Relaxed structures: IrGa4Al

Biaxial strain was applied to IrGa4Al in the (001) plane. Positive strain is tensile. Indices refer to the conventional cell of the ordered crystal (I4/mcm). The atoms and the rest of the lattice relaxed, so that the only stress is the imposed one.

IrGa4Al (I4/mcm), relaxed in PBEsol (our DFT code):
{"group": "I4/mcm", "cell": {"a": 6.369, "c": 9.699}, "sites": [["Al", "4c", 0, 0, 0], ["Ga", "16l", 0.1491, 0.3509, 0.3593], ["Ir", "4a", 0, 0, 0.25]]}

IrGa4Al (I4/mcm), relaxed in N12 (VASP):
{"group": "I4/mcm", "cell": {"a": 6.291, "c": 9.753}, "sites": [["Al", "4c", 0, 0, 0], ["Ga", "16l", 0.1496, 0.3504, 0.3609], ["Ir", "4a", 0, 0, 0.25]]}

IrGa4Al (I4/mcm), relaxed in r2SCAN+rVV10 (our DFT code):
{"group": "I4/mcm", "cell": {"a": 6.404, "c": 9.604}, "sites": [["Al", "4c", 0, 0, 0], ["Ga", "16l", 0.1494, 0.3506, 0.3587], ["Ir", "4a", 0, 0, 0.25]]}

IrGa4Al (I4/mcm), relaxed in HSE06 (our DFT code):
{"group": "I4/mcm", "cell": {"a": 6.468, "c": 9.573}, "sites": [["Al", "4c", 0, 0, 0], ["Ga", "16l", 0.1517, 0.3483, 0.3582], ["Ir", "4a", 0, 0, 0.25]]}

IrGa4Al (I4/mcm), -1.2% biaxial strain in the (001) plane, relaxed in r2SCAN (our DFT code):
{"group": "I4/mcm", "cell": {"a": 6.359, "c": 9.692}, "sites": [["Al", "4c", 0, 0, 0], ["Ga", "16l", 0.1488, 0.3512, 0.3591], ["Ir", "4a", 0, 0, 0.25]]}

IrGa4Al (I4/mcm), -1.2% biaxial strain in the (001) plane, relaxed in PBEsol (our DFT code):
{"group": "I4/mcm", "cell": {"a": 6.293, "c": 9.789}, "sites": [["Al", "4c", 0, 0, 0], ["Ga", "16l", 0.1485, 0.3515, 0.3602], ["Ir", "4a", 0, 0, 0.25]]}

IrGa4Al (I4/mcm), -1.2% biaxial strain in the (001) plane, relaxed in N12 (VASP):
{"group": "I4/mcm", "cell": {"a": 6.216, "c": 9.828}, "sites": [["Al", "4c", 0, 0, 0], ["Ga", "16l", 0.1493, 0.3507, 0.3617], ["Ir", "4a", 0, 0, 0.25]]}

IrGa4Al (I4/mcm), -1.2% biaxial strain in the (001) plane, relaxed in r2SCAN+rVV10 (our DFT code):
{"group": "I4/mcm", "cell": {"a": 6.328, "c": 9.689}, "sites": [["Al", "4c", 0, 0, 0], ["Ga", "16l", 0.1486, 0.3514, 0.3593], ["Ir", "4a", 0, 0, 0.25]]}

IrGa4Al (I4/mcm), -1.2% biaxial strain in the (001) plane, relaxed in HSE06 (our DFT code):
{"group": "I4/mcm", "cell": {"a": 6.39, "c": 9.642}, "sites": [["Al", "4c", 0, 0, 0], ["Ga", "16l", 0.1512, 0.3488, 0.359], ["Ir", "4a", 0, 0, 0.25]]}

IrGa4Al (I4/mcm), -2.4% biaxial strain in the (001) plane, relaxed in r2SCAN (our DFT code):
{"group": "I4/mcm", "cell": {"a": 6.282, "c": 9.787}, "sites": [["Al", "4c", 0, 0, 0], ["Ga", "16l", 0.1481, 0.3519, 0.3599], ["Ir", "4a", 0, 0, 0.25]]}

IrGa4Al (I4/mcm), -2.4% biaxial strain in the (001) plane, relaxed in PBEsol (our DFT code):
{"group": "I4/mcm", "cell": {"a": 6.216, "c": 9.878}, "sites": [["Al", "4c", 0, 0, 0], ["Ga", "16l", 0.1483, 0.3517, 0.3613], ["Ir", "4a", 0, 0, 0.25]]}

IrGa4Al (I4/mcm), -2.4% biaxial strain in the (001) plane, relaxed in N12 (VASP):
{"group": "I4/mcm", "cell": {"a": 6.141, "c": 9.904}, "sites": [["Al", "4c", 0, 0, 0], ["Ga", "16l", 0.1492, 0.3508, 0.3624], ["Ir", "4a", 0, 0, 0.25]]}

IrGa4Al (I4/mcm), -2.4% biaxial strain in the (001) plane, relaxed in r2SCAN+rVV10 (our DFT code):
{"group": "I4/mcm", "cell": {"a": 6.251, "c": 9.783}, "sites": [["Al", "4c", 0, 0, 0], ["Ga", "16l", 0.148, 0.352, 0.3602], ["Ir", "4a", 0, 0, 0.25]]}

IrGa4Al (I4/mcm), -2.4% biaxial strain in the (001) plane, relaxed in HSE06 (our DFT code):
{"group": "I4/mcm", "cell": {"a": 6.313, "c": 9.739}, "sites": [["Al", "4c", 0, 0, 0], ["Ga", "16l", 0.1502, 0.3498, 0.3595], ["Ir", "4a", 0, 0, 0.25]]}

IrGa4Al (I4/mcm), -3.6% biaxial strain in the (001) plane, relaxed in r2SCAN (our DFT code):
{"group": "I4/mcm", "cell": {"a": 6.205, "c": 9.89}, "sites": [["Al", "4c", 0, 0, 0], ["Ga", "16l", 0.1479, 0.3521, 0.361], ["Ir", "4a", 0, 0, 0.25]]}

IrGa4Al (I4/mcm), -3.6% biaxial strain in the (001) plane, relaxed in PBEsol (our DFT code):
{"group": "I4/mcm", "cell": {"a": 6.14, "c": 9.969}, "sites": [["Al", "4c", 0, 0, 0], ["Ga", "16l", 0.1481, 0.3519, 0.3622], ["Ir", "4a", 0, 0, 0.25]]}

IrGa4Al (I4/mcm), -3.6% biaxial strain in the (001) plane, relaxed in N12 (VASP):
{"group": "I4/mcm", "cell": {"a": 6.065, "c": 10.008}, "sites": [["Al", "4c", 0, 0, 0], ["Ga", "16l", 0.1492, 0.3508, 0.3632], ["Ir", "4a", 0, 0, 0.25]]}

IrGa4Al (I4/mcm), -3.6% biaxial strain in the (001) plane, relaxed in r2SCAN+rVV10 (our DFT code):
{"group": "I4/mcm", "cell": {"a": 6.174, "c": 9.885}, "sites": [["Al", "4c", 0, 0, 0], ["Ga", "16l", 0.1478, 0.3522, 0.3614], ["Ir", "4a", 0, 0, 0.25]]}

IrGa4Al (I4/mcm), -3.6% biaxial strain in the (001) plane, relaxed in HSE06 (our DFT code):
{"group": "I4/mcm", "cell": {"a": 6.235, "c": 9.848}, "sites": [["Al", "4c", 0, 0, 0], ["Ga", "16l", 0.1495, 0.3505, 0.3603], ["Ir", "4a", 0, 0, 0.25]]}

IrGa4Al (I4/mcm), -3.6% biaxial strain in the (001) plane, other dimensions held, relaxed in r2SCAN (our DFT code):
{"group": "I4/mcm", "cell": {"a": 6.205, "c": 9.609}, "sites": [["Al", "4c", 0, 0, 0], ["Ga", "16l", 0.1479, 0.3521, 0.3609], ["Ir", "4a", 0, 0, 0.25]]}

IrGa4Al (I4/mcm), -3.6% biaxial strain in the (001) plane, other dimensions held, relaxed in PBEsol (our DFT code):
{"group": "I4/mcm", "cell": {"a": 6.14, "c": 9.7}, "sites": [["Al", "4c", 0, 0, 0], ["Ga", "16l", 0.148, 0.352, 0.3623], ["Ir", "4a", 0, 0, 0.25]]}

IrGa4Al (I4/mcm), -3.6% biaxial strain in the (001) plane, other dimensions held, relaxed in N12 (VASP):
{"group": "I4/mcm", "cell": {"a": 6.065, "c": 9.752}, "sites": [["Al", "4c", 0, 0, 0], ["Ga", "16l", 0.1489, 0.3511, 0.3633], ["Ir", "4a", 0, 0, 0.25]]}

IrGa4Al (I4/mcm), -3.6% biaxial strain in the (001) plane, other dimensions held, relaxed in r2SCAN+rVV10 (our DFT code):
{"group": "I4/mcm", "cell": {"a": 6.174, "c": 9.603}, "sites": [["Al", "4c", 0, 0, 0], ["Ga", "16l", 0.1478, 0.3522, 0.3613], ["Ir", "4a", 0, 0, 0.25]]}

IrGa4Al (I4/mcm), -3.6% biaxial strain in the (001) plane, other dimensions held, relaxed in HSE06 (our DFT code):
{"group": "I4/mcm", "cell": {"a": 6.235, "c": 9.572}, "sites": [["Al", "4c", 0, 0, 0], ["Ga", "16l", 0.1498, 0.3502, 0.3604], ["Ir", "4a", 0, 0, 0.25]]}
